Relaxed structures: Ca2Ir4InGe3

A uniaxial stress strained Ca2Ir4InGe3 along [001]. Positive strain is tensile. Indices refer to the conventional cell of the ordered crystal (P-4m2). The atoms and the rest of the lattice relaxed, so that the only stress is the imposed one.

Ca2Ir4InGe3 (P-4m2), relaxed in PBEsol:
{"group": "P-4m2", "cell": {"a": 4.176, "c": 10.572}, "sites": [["Ca", "2g", 0, 0.5, 0.2396], ["Ge", "1d", 0, 0, 0.5], ["Ge", "2g", 0, 0.5, 0.8755], ["In", "1c", 0.5, 0.5, 0.5], ["Ir", "1a", 0, 0, 0], ["Ir", "1b", 0.5, 0.5, 0], ["Ir", "2g", 0, 0.5, 0.6463]]}

Ca2Ir4InGe3 (P-4m2), relaxed in r2SCAN+D3(BJ):
{"group": "P-4m2", "cell": {"a": 4.184, "c": 10.526}, "sites": [["Ca", "2g", 0, 0.5, 0.2403], ["Ge", "1d", 0, 0, 0.5], ["Ge", "2g", 0, 0.5, 0.8761], ["In", "1c", 0.5, 0.5, 0.5], ["Ir", "1a", 0, 0, 0], ["Ir", "1b", 0.5, 0.5, 0], ["Ir", "2g", 0, 0.5, 0.6465]]}

Ca2Ir4InGe3 (P-4m2), relaxed in HISS:
{"group": "P-4m2", "cell": {"a": 4.19, "c": 10.495}, "sites": [["Ca", "2g", 0, 0.5, 0.2407], ["Ge", "1d", 0, 0, 0.5], ["Ge", "2g", 0, 0.5, 0.8778], ["In", "1c", 0.5, 0.5, 0.5], ["Ir", "1a", 0, 0, 0], ["Ir", "1b", 0.5, 0.5, 0], ["Ir", "2g", 0, 0.5, 0.6469]]}

Ca2Ir4InGe3 (P-4m2), relaxed in HSE06:
{"group": "P-4m2", "cell": {"a": 4.202, "c": 10.547}, "sites": [["Ca", "2g", 0, 0.5, 0.2407], ["Ge", "1d", 0, 0, 0.5], ["Ge", "2g", 0, 0.5, 0.8772], ["In", "1c", 0.5, 0.5, 0.5], ["Ir", "1a", 0, 0, 0], ["Ir", "1b", 0.5, 0.5, 0], ["Ir", "2g", 0, 0.5, 0.6468]]}

Ca2Ir4InGe3 (P-4m2), -1.2% uniaxial strain along [001], relaxed in r2SCAN:
{"group": "P-4m2", "cell": {"a": 4.229, "c": 10.425}, "sites": [["Ca", "2g", 0, 0.5, 0.2411], ["Ge", "1d", 0, 0, 0.5], ["Ge", "2g", 0, 0.5, 0.8765], ["In", "1c", 0.5, 0.5, 0.5], ["Ir", "1a", 0, 0, 0], ["Ir", "1b", 0.5, 0.5, 0], ["Ir", "2g", 0, 0.5, 0.6452]]}

Ca2Ir4InGe3 (P-4m2), -1.2% uniaxial strain along [001], relaxed in PBEsol:
{"group": "P-4m2", "cell": {"a": 4.198, "c": 10.445}, "sites": [["Ca", "2g", 0, 0.5, 0.2405], ["Ge", "1d", 0, 0, 0.5], ["Ge", "2g", 0, 0.5, 0.8757], ["In", "1c", 0.5, 0.5, 0.5], ["Ir", "1a", 0, 0, 0], ["Ir", "1b", 0.5, 0.5, 0], ["Ir", "2g", 0, 0.5, 0.6454]]}

Ca2Ir4InGe3 (P-4m2), -1.2% uniaxial strain along [001], relaxed in r2SCAN+D3(BJ):
{"group": "P-4m2", "cell": {"a": 4.205, "c": 10.399}, "sites": [["Ca", "2g", 0, 0.5, 0.2411], ["Ge", "1d", 0, 0, 0.5], ["Ge", "2g", 0, 0.5, 0.8762], ["In", "1c", 0.5, 0.5, 0.5], ["Ir", "1a", 0, 0, 0], ["Ir", "1b", 0.5, 0.5, 0], ["Ir", "2g", 0, 0.5, 0.6455]]}

Ca2Ir4InGe3 (P-4m2), -1.2% uniaxial strain along [001], relaxed in HISS:
{"group": "P-4m2", "cell": {"a": 4.211, "c": 10.37}, "sites": [["Ca", "2g", 0, 0.5, 0.2414], ["Ge", "1d", 0, 0, 0.5], ["Ge", "2g", 0, 0.5, 0.8778], ["In", "1c", 0.5, 0.5, 0.5], ["Ir", "1a", 0, 0, 0], ["Ir", "1b", 0.5, 0.5, 0], ["Ir", "2g", 0, 0.5, 0.6459]]}

Ca2Ir4InGe3 (P-4m2), -1.2% uniaxial strain along [001], relaxed in HSE06:
{"group": "P-4m2", "cell": {"a": 4.223, "c": 10.42}, "sites": [["Ca", "2g", 0, 0.5, 0.2414], ["Ge", "1d", 0, 0, 0.5], ["Ge", "2g", 0, 0.5, 0.8772], ["In", "1c", 0.5, 0.5, 0.5], ["Ir", "1a", 0, 0, 0], ["Ir", "1b", 0.5, 0.5, 0], ["Ir", "2g", 0, 0.5, 0.6458]]}

Ca2Ir4InGe3 (P-4m2), -2.4% uniaxial strain along [001], relaxed in r2SCAN:
{"group": "P-4m2", "cell": {"a": 4.25, "c": 10.298}, "sites": [["Ca", "2g", 0, 0.5, 0.2418], ["Ge", "1d", 0, 0, 0.5], ["Ge", "2g", 0, 0.5, 0.8767], ["In", "1c", 0.5, 0.5, 0.5], ["Ir", "1a", 0, 0, 0], ["Ir", "1b", 0.5, 0.5, 0], ["Ir", "2g", 0, 0.5, 0.6442]]}

Ca2Ir4InGe3 (P-4m2), -2.4% uniaxial strain along [001], relaxed in PBEsol:
{"group": "P-4m2", "cell": {"a": 4.22, "c": 10.318}, "sites": [["Ca", "2g", 0, 0.5, 0.2413], ["Ge", "1d", 0, 0, 0.5], ["Ge", "2g", 0, 0.5, 0.876], ["In", "1c", 0.5, 0.5, 0.5], ["Ir", "1a", 0, 0, 0], ["Ir", "1b", 0.5, 0.5, 0], ["Ir", "2g", 0, 0.5, 0.6443]]}

Ca2Ir4InGe3 (P-4m2), -2.4% uniaxial strain along [001], relaxed in r2SCAN+D3(BJ):
{"group": "P-4m2", "cell": {"a": 4.227, "c": 10.273}, "sites": [["Ca", "2g", 0, 0.5, 0.2418], ["Ge", "1d", 0, 0, 0.5], ["Ge", "2g", 0, 0.5, 0.8764], ["In", "1c", 0.5, 0.5, 0.5], ["Ir", "1a", 0, 0, 0], ["Ir", "1b", 0.5, 0.5, 0], ["Ir", "2g", 0, 0.5, 0.6444]]}

Ca2Ir4InGe3 (P-4m2), -2.4% uniaxial strain along [001], relaxed in HISS:
{"group": "P-4m2", "cell": {"a": 4.233, "c": 10.244}, "sites": [["Ca", "2g", 0, 0.5, 0.2421], ["Ge", "1d", 0, 0, 0.5], ["Ge", "2g", 0, 0.5, 0.8779], ["In", "1c", 0.5, 0.5, 0.5], ["Ir", "1a", 0, 0, 0], ["Ir", "1b", 0.5, 0.5, 0], ["Ir", "2g", 0, 0.5, 0.6448]]}

Ca2Ir4InGe3 (P-4m2), -2.4% uniaxial strain along [001], relaxed in HSE06:
{"group": "P-4m2", "cell": {"a": 4.245, "c": 10.293}, "sites": [["Ca", "2g", 0, 0.5, 0.2421], ["Ge", "1d", 0, 0, 0.5], ["Ge", "2g", 0, 0.5, 0.8774], ["In", "1c", 0.5, 0.5, 0.5], ["Ir", "1a", 0, 0, 0], ["Ir", "1b", 0.5, 0.5, 0], ["Ir", "2g", 0, 0.5, 0.6447]]}

Ca2Ir4InGe3 (P-4m2), -3.6% uniaxial strain along [001], relaxed in r2SCAN:
{"group": "P-4m2", "cell": {"a": 4.273, "c": 10.172}, "sites": [["Ca", "2g", 0, 0.5, 0.2424], ["Ge", "1d", 0, 0, 0.5], ["Ge", "2g", 0, 0.5, 0.8769], ["In", "1c", 0.5, 0.5, 0.5], ["Ir", "1a", 0, 0, 0], ["Ir", "1b", 0.5, 0.5, 0], ["Ir", "2g", 0, 0.5, 0.6429]]}

Ca2Ir4InGe3 (P-4m2), -3.6% uniaxial strain along [001], relaxed in PBEsol:
{"group": "P-4m2", "cell": {"a": 4.242, "c": 10.191}, "sites": [["Ca", "2g", 0, 0.5, 0.2421], ["Ge", "1d", 0, 0, 0.5], ["Ge", "2g", 0, 0.5, 0.8762], ["In", "1c", 0.5, 0.5, 0.5], ["Ir", "1a", 0, 0, 0], ["Ir", "1b", 0.5, 0.5, 0], ["Ir", "2g", 0, 0.5, 0.6432]]}

Ca2Ir4InGe3 (P-4m2), -3.6% uniaxial strain along [001], relaxed in r2SCAN+D3(BJ):
{"group": "P-4m2", "cell": {"a": 4.249, "c": 10.146}, "sites": [["Ca", "2g", 0, 0.5, 0.2424], ["Ge", "1d", 0, 0, 0.5], ["Ge", "2g", 0, 0.5, 0.8767], ["In", "1c", 0.5, 0.5, 0.5], ["Ir", "1a", 0, 0, 0], ["Ir", "1b", 0.5, 0.5, 0], ["Ir", "2g", 0, 0.5, 0.6432]]}

Ca2Ir4InGe3 (P-4m2), -3.6% uniaxial strain along [001], relaxed in HISS:
{"group": "P-4m2", "cell": {"a": 4.255, "c": 10.118}, "sites": [["Ca", "2g", 0, 0.5, 0.2428], ["Ge", "1d", 0, 0, 0.5], ["Ge", "2g", 0, 0.5, 0.8781], ["In", "1c", 0.5, 0.5, 0.5], ["Ir", "1a", 0, 0, 0], ["Ir", "1b", 0.5, 0.5, 0], ["Ir", "2g", 0, 0.5, 0.6436]]}

Ca2Ir4InGe3 (P-4m2), -3.6% uniaxial strain along [001], relaxed in HSE06:
{"group": "P-4m2", "cell": {"a": 4.267, "c": 10.167}, "sites": [["Ca", "2g", 0, 0.5, 0.2427], ["Ge", "1d", 0, 0, 0.5], ["Ge", "2g", 0, 0.5, 0.8776], ["In", "1c", 0.5, 0.5, 0.5], ["Ir", "1a", 0, 0, 0], ["Ir", "1b", 0.5, 0.5, 0], ["Ir", "2g", 0, 0.5, 0.6435]]}

Ca2Ir4InGe3 (P-4m2), -3.6% uniaxial strain along [001], other dimensions held, relaxed in r2SCAN:
{"group": "P-4m2", "cell": {"a": 4.208, "c": 10.172}, "sites": [["Ca", "2g", 0, 0.5, 0.2425], ["Ge", "1d", 0, 0, 0.5], ["Ge", "2g", 0, 0.5, 0.8762], ["In", "1c", 0.5, 0.5, 0.5], ["Ir", "1a", 0, 0, 0], ["Ir", "1b", 0.5, 0.5, 0], ["Ir", "2g", 0, 0.5, 0.6441]]}

Ca2Ir4InGe3 (P-4m2), -3.6% uniaxial strain along [001], other dimensions held, relaxed in PBEsol:
{"group": "P-4m2", "cell": {"a": 4.176, "c": 10.191}, "sites": [["Ca", "2g", 0, 0.5, 0.2421], ["Ge", "1d", 0, 0, 0.5], ["Ge", "2g", 0, 0.5, 0.8754], ["In", "1c", 0.5, 0.5, 0.5], ["Ir", "1a", 0, 0, 0], ["Ir", "1b", 0.5, 0.5, 0], ["Ir", "2g", 0, 0.5, 0.6443]]}

Ca2Ir4InGe3 (P-4m2), -3.6% uniaxial strain along [001], other dimensions held, relaxed in r2SCAN+D3(BJ):
{"group": "P-4m2", "cell": {"a": 4.184, "c": 10.146}, "sites": [["Ca", "2g", 0, 0.5, 0.2424], ["Ge", "1d", 0, 0, 0.5], ["Ge", "2g", 0, 0.5, 0.8759], ["In", "1c", 0.5, 0.5, 0.5], ["Ir", "1a", 0, 0, 0], ["Ir", "1b", 0.5, 0.5, 0], ["Ir", "2g", 0, 0.5, 0.6444]]}

Ca2Ir4InGe3 (P-4m2), -3.6% uniaxial strain along [001], other dimensions held, relaxed in HISS:
{"group": "P-4m2", "cell": {"a": 4.189, "c": 10.118}, "sites": [["Ca", "2g", 0, 0.5, 0.2428], ["Ge", "1d", 0, 0, 0.5], ["Ge", "2g", 0, 0.5, 0.8773], ["In", "1c", 0.5, 0.5, 0.5], ["Ir", "1a", 0, 0, 0], ["Ir", "1b", 0.5, 0.5, 0], ["Ir", "2g", 0, 0.5, 0.6447]]}

Ca2Ir4InGe3 (P-4m2), -3.6% uniaxial strain along [001], other dimensions held, relaxed in HSE06:
{"group": "P-4m2", "cell": {"a": 4.202, "c": 10.167}, "sites": [["Ca", "2g", 0, 0.5, 0.2428], ["Ge", "1d", 0, 0, 0.5], ["Ge", "2g", 0, 0.5, 0.8768], ["In", "1c", 0.5, 0.5, 0.5], ["Ir", "1a", 0, 0, 0], ["Ir", "1b", 0.5, 0.5, 0], ["Ir", "2g", 0, 0.5, 0.6446]]}
